Relaxed structures: CaIr2GaSi

Films of CaIr2GaSi with (100) faces were cut to different thicknesses. Each has the bulk's composition, and bare surfaces. Indices refer to the conventional cell of the ordered crystal (P4/nmm). The in-plane lattice was held at the bulk's, and all atoms relaxed.

CaIr2GaSi (P4/nmm), relaxed in PBEsol:
{"group": "P4/nmm", "origin": 2, "cell": {"a": 4.1, "c": 10.128}, "sites": [["Ca", "2c", 0.25, 0.25, 0.7521], ["Ga", "2b", 0.25, 0.75, 0.5], ["Ir", "2a", 0.25, 0.75, 0], ["Ir", "2c", 0.25, 0.25, 0.355], ["Si", "2c", 0.25, 0.25, 0.1227]]}

CaIr2GaSi (P4/nmm), relaxed in r2SCAN+SOC:
{"group": "P4/nmm", "origin": 2, "cell": {"a": 4.12, "c": 10.14}, "sites": [["Ca", "2c", 0.25, 0.25, 0.7518], ["Ga", "2b", 0.25, 0.75, 0.5], ["Ir", "2a", 0.25, 0.75, 0], ["Ir", "2c", 0.25, 0.25, 0.3552], ["Si", "2c", 0.25, 0.25, 0.1223]]}

The (100) surface of CaIr2GaSi (P4/nmm), 4.1 Å film, relaxed in r2SCAN:
10
Lattice="4.125 0 0 0 10.1253 0 0 0 15.05" pbc="T T F"
Ca 0 7.859 6.412
Si 0 1.235 6.531
Ga 2.063 4.766 6.462
Ir 2.063 0.186 6.599
Ir 0 3.545 6.879
Ir 2.063 6.58 8.171
Si 2.063 8.89 8.519
Ir 0 9.939 8.451
Ca 2.063 2.266 8.638
Ga 0 5.359 8.588

The (100) surface of CaIr2GaSi (P4/nmm), 4.1 Å film, relaxed in PBEsol:
10
Lattice="4.1 0 0 0 10.1277 0 0 0 15.05" pbc="T T F"
Ca 0 7.883 6.423
Si 0 1.244 6.516
Ga 2.05 4.749 6.451
Ir 2.05 0.174 6.602
Ir 0 3.538 6.919
Ir 2.05 6.589 8.131
Ir 0 9.953 8.448
Si 2.05 8.884 8.534
Ca 2.05 2.245 8.627
Ga 0 5.379 8.599

The (100) surface of CaIr2GaSi (P4/nmm), 4.1 Å film, relaxed in r2SCAN+SOC:
10
Lattice="4.1202 0 0 0 10.1394 0 0 0 15.05" pbc="T T F"
Ca 0 7.853 6.43
Si 0 1.234 6.519
Ga 2.06 4.801 6.477
Ir 2.06 0.18 6.605
Ir 0 3.551 6.838
Ir 2.06 6.588 8.212
Ir 0 9.959 8.445
Si 2.06 8.905 8.531
Ca 2.06 2.287 8.62
Ga 0 5.338 8.573

The (100) surface of CaIr2GaSi (P4/nmm), 6.2 Å film, relaxed in r2SCAN:
15
Lattice="4.125 0 0 0 10.1253 0 0 0 17.1" pbc="T T F"
Si 0 1.244 6.419
Ir 0 3.581 6.423
Ga 2.063 4.932 6.514
Ca 0 7.691 6.609
Ir 2.063 0.181 6.654
Ca 2.063 2.5 8.55
Ga 0 4.877 8.55
Ir 2.063 6.492 8.55
Si 2.063 8.899 8.55
Ir 0 10.116 8.55
Ir 2.063 0.181 10.446
Ca 0 7.691 10.492
Ga 2.063 4.932 10.586
Si 0 1.244 10.681
Ir 0 3.581 10.677

The (100) surface of CaIr2GaSi (P4/nmm), 6.2 Å film, relaxed in PBEsol:
15
Lattice="4.1 0 0 0 10.1277 0 0 0 17.1" pbc="T T F"
Si 0 1.249 6.422
Ir 0 3.58 6.437
Ga 2.05 4.934 6.517
Ca 0 7.7 6.634
Ir 2.05 0.171 6.662
Ca 2.05 2.502 8.55
Ga 0 4.884 8.55
Ir 2.05 6.495 8.55
Si 2.05 8.887 8.55
Ir 0 10.12 8.55
Ir 2.05 0.171 10.438
Ca 0 7.7 10.466
Ga 2.05 4.934 10.583
Si 0 1.249 10.678
Ir 0 3.58 10.663

The (100) surface of CaIr2GaSi (P4/nmm), 6.2 Å film, relaxed in r2SCAN+SOC:
15
Lattice="4.1202 0 0 0 10.1394 0 0 0 17.1" pbc="T T F"
Si 0 1.244 6.417
Ir 0 3.585 6.421
Ga 2.06 4.937 6.521
Ca 0 7.707 6.609
Ir 2.06 0.176 6.657
Ca 2.06 2.507 8.55
Ga 0 4.89 8.55
Ir 2.06 6.502 8.55
Si 2.06 8.903 8.55
Ir 0 10.137 8.55
Ir 2.06 0.176 10.443
Ca 0 7.707 10.491
Ga 2.06 4.937 10.579
Si 0 1.244 10.683
Ir 0 3.585 10.679

The (100) surface of CaIr2GaSi (P4/nmm), 8.2 Å film, relaxed in r2SCAN:
20
Lattice="4.125 0 0 0 10.1253 0 0 0 19.15" pbc="T T F"
Ga 2.063 4.885 6.421
Si 0 1.228 6.451
Ir 0 3.562 6.46
Ca 0 7.758 6.52
Ir 2.063 0.171 6.67
Ir 2.063 6.488 8.421
Ga 0 4.966 8.524
Si 2.063 8.868 8.527
Ca 2.063 2.537 8.571
Ir 0 10.115 8.588
Ir 2.063 0.01 10.562
Si 0 1.257 10.623
Ga 2.063 5.159 10.626
Ca 0 7.588 10.579
Ir 0 3.637 10.729
Ir 0 9.955 12.48
Ca 2.063 2.368 12.63
Ga 0 5.24 12.729
Ir 2.063 6.563 12.69
Si 2.063 8.898 12.699

The (100) surface of CaIr2GaSi (P4/nmm), 8.2 Å film, relaxed in PBEsol:
20
Lattice="4.1 0 0 0 10.1277 0 0 0 19.15" pbc="T T F"
Ga 2.05 4.88 6.434
Si 0 1.225 6.461
Ir 0 3.553 6.482
Ca 0 7.757 6.555
Ir 2.05 0.148 6.681
Ir 2.05 6.488 8.425
Ga 0 4.964 8.532
Si 2.05 8.855 8.543
Ca 2.05 2.532 8.57
Ir 0 10.116 8.592
Ir 2.05 0.011 10.558
Si 0 1.273 10.607
Ga 2.05 5.164 10.618
Ca 0 7.595 10.58
Ir 0 3.64 10.725
Ir 0 9.98 12.469
Ca 2.05 2.37 12.595
Ga 0 5.247 12.717
Ir 2.05 6.574 12.668
Si 2.05 8.903 12.689

The (100) surface of CaIr2GaSi (P4/nmm), 8.2 Å film, relaxed in r2SCAN+SOC:
20
Lattice="4.1202 0 0 0 10.1394 0 0 0 19.15" pbc="T T F"
Si 0 1.222 6.448
Ir 0 3.559 6.444
Ga 2.06 4.887 6.432
Ca 0 7.764 6.526
Ir 2.06 0.162 6.676
Ir 2.06 6.49 8.424
Ga 0 4.967 8.516
Si 2.06 8.87 8.532
Ca 2.06 2.54 8.57
Ir 0 10.13 8.59
Ir 2.06 0.009 10.56
Si 0 1.269 10.618
Ga 2.06 5.172 10.634
Ca 0 7.599 10.58
Ir 0 3.649 10.726
Ir 0 9.977 12.474
Ca 2.06 2.375 12.624
Ga 0 5.253 12.718
Ir 2.06 6.581 12.706
Si 2.06 8.917 12.702
